Crystal record: MnFePtNi9 (Amm2)

The starting structure is that of Ni3Fe (Pm-3m), with 1/3 of the Fe replaced by Mn and 1/3 of the Fe replaced by Pt in one ordered arrangement.

Method
PBEsol: plane-wave DFT (Quantum ESPRESSO), gave the structure
PET-OMat-S: machine-learned potential, relaxed for itself

Computing times, on virtual CPUs of a shared server
Method | k-points | One run
PBEsol (Quantum ESPRESSO) | 9×7×7 | 14 min on 16 CPUs
PET-OMat-S | n/a | under 1 s on 1 CPU
One run is the wall time to compute the 12-atom cell from scratch, at fixed geometry with those k-points, plus any analysis of its bands, orbitals and charges, which differs between methods.

The formation energy's elemental references include antiferromagnetic fcc Mn. The density of states is a broadened average over interpolated bands, and can be 20% or more from the value at the Fermi level itself. The spins were started parallel, and another order may lie lower.

Properties
Property | PBEsol | PET-OMat-S
Formation energy (eV/atom) | −0.067 | −0.087
Spin moment per atom (μB) | 0.99 | n/a
Volume per atom (Å³) | 11.06 | 11.49
Bulk modulus (GPa) | n/a | 188
Density of states within 0.4 eV of E_F (states/eV per atom) | 1.13 | n/a

It has no band gap in PBEsol, and the states at the Fermi level are mainly Ni d.

Stability
At 0 K, PET-OMat-S finds no imaginary vibration in a supercell of 24 atoms.

Structure
The crystal is orthorhombic, Amm2 (No. 38), with a = 3.525 Å, b = 5.008 Å, c = 15.034 Å. Its sites are Mn 2a (0, 0, 0.6658); Fe 2a (0, 0, 0.0010); Ni 2a (0, 0, 0.1634), 4e (1/2, 0.248, 0.0825), 2a (0, 0, 0.8343), 4e (1/2, 0.254, 0.2472), 2a (0, 0, 0.5022), 4e (1/2, 0.256, 0.4204); Pt 2a (0, 0, 0.3332).